Relaxed structures: HfCoPtIn

In HfCoPtIn, one In atom in 8 was replaced by Ge or Hg. All runs used one cell of 32 atoms, in which the atoms and the lattice relaxed.

HfCoPtIn (R3m), spin-polarized, relaxed in r2SCAN:
{"group": "R3m", "cell": {"a": 4.557, "c": 11.163}, "sites": [["Co", "3a", 0, 0, 0.7497], ["Hf", "3a", 0, 0, 0.0001], ["In", "3a", 0, 0, 0.5001], ["Pt", "3a", 0, 0, 0.2502]]}

Ge substituting for In in HfCoPtIn (R3m), 1 in 8, spin-polarized, relaxed in PBEsol:
{"group": "R3m", "cell": {"a": 9.005, "c": 22.027}, "sites": [["Co", "3a", 0, 0, 0.3665], ["Co", "3a", 0, 0, 0.8756], ["Co", "9b", 0.0164, 0.5082, 0.8764], ["Co", "9b", 0.1674, 0.3348, 0.708], ["Ge", "3a", 0, 0, 0.2499], ["Hf", "3a", 0, 0, 0.0003], ["Hf", "3a", 0, 0, 0.4999], ["Hf", "9b", 0.0006, 0.5003, 0.5001], ["Hf", "9b", 0.1669, 0.3339, 0.3334], ["In", "3a", 0, 0, 0.7502], ["In", "9b", 0.1667, 0.3334, 0.0833], ["In", "9b", 0.1668, 0.3336, 0.5836], ["Pt", "3a", 0, 0, 0.1286], ["Pt", "3a", 0, 0, 0.6245], ["Pt", "9b", 0.0017, 0.5009, 0.1256], ["Pt", "9b", 0.1705, 0.341, 0.9577]]}

Ge substituting for In in HfCoPtIn (R3m), 1 in 8, spin-polarized, relaxed in r2SCAN:
{"group": "R3m", "cell": {"a": 9.091, "c": 22.24}, "sites": [["Co", "3a", 0, 0, 0.3708], ["Co", "3a", 0, 0, 0.875], ["Co", "9b", 0.0092, 0.5046, 0.8759], ["Co", "9b", 0.167, 0.3339, 0.708], ["Ge", "3a", 0, 0, 0.2499], ["Hf", "3a", 0, 0, 0.0001], ["Hf", "3a", 0, 0, 0.5], ["Hf", "9b", 0.0002, 0.5001, 0.5], ["Hf", "9b", 0.1668, 0.3337, 0.3334], ["In", "3a", 0, 0, 0.7501], ["In", "9b", 0.0003, 0.5001, 0.75], ["In", "9b", 0.1669, 0.3337, 0.5835], ["Pt", "3a", 0, 0, 0.1287], ["Pt", "3a", 0, 0, 0.6249], ["Pt", "9b", 0.0006, 0.5003, 0.1253], ["Pt", "9b", 0.1714, 0.3428, 0.9574]]}

Hg substituting for In in HfCoPtIn (R3m), 1 in 8, spin-polarized, relaxed in PBEsol:
{"group": "R3m", "cell": {"a": 9.022, "c": 22.113}, "sites": [["Co", "3a", 0, 0, 0.126], ["Co", "3a", 0, 0, 0.6243], ["Co", "9b", 0.0025, 0.5013, 0.1255], ["Co", "9b", 0.1675, 0.3351, 0.9583], ["Hf", "3a", 0, 0, 0.4999], ["Hf", "3a", 0, 0, 0.9999], ["Hf", "9b", 0.0027, 0.5014, 0.4992], ["Hf", "9b", 0.1681, 0.3361, 0.3339], ["Hg", "3a", 0, 0, 0.7499], ["In", "3a", 0, 0, 0.25], ["In", "9b", 0.0008, 0.5004, 0.2498], ["In", "9b", 0.1671, 0.3341, 0.0835], ["Pt", "3a", 0, 0, 0.3745], ["Pt", "3a", 0, 0, 0.8769], ["Pt", "9b", 0.0012, 0.5006, 0.875], ["Pt", "9b", 0.1694, 0.3388, 0.7075]]}

Hg substituting for In in HfCoPtIn (R3m), 1 in 8, spin-polarized, relaxed in r2SCAN:
{"group": "R3m", "cell": {"a": 9.112, "c": 22.332}, "sites": [["Co", "3a", 0, 0, 0.1256], ["Co", "3a", 0, 0, 0.6246], ["Co", "9b", 0.0006, 0.5003, 0.1251], ["Co", "9b", 0.1675, 0.3349, 0.9581], ["Hf", "3a", 0, 0, 0.5], ["Hf", "3a", 0, 0, 0], ["Hf", "9b", 0.0024, 0.5012, 0.4994], ["Hf", "9b", 0.1679, 0.3359, 0.3339], ["Hg", "3a", 0, 0, 0.7499], ["In", "3a", 0, 0, 0.25], ["In", "9b", 0.0007, 0.5003, 0.2498], ["In", "9b", 0.1671, 0.3341, 0.0835], ["Pt", "3a", 0, 0, 0.3747], ["Pt", "3a", 0, 0, 0.8773], ["Pt", "9b", 0.0007, 0.5004, 0.8752], ["Pt", "9b", 0.1698, 0.3396, 0.7076]]}
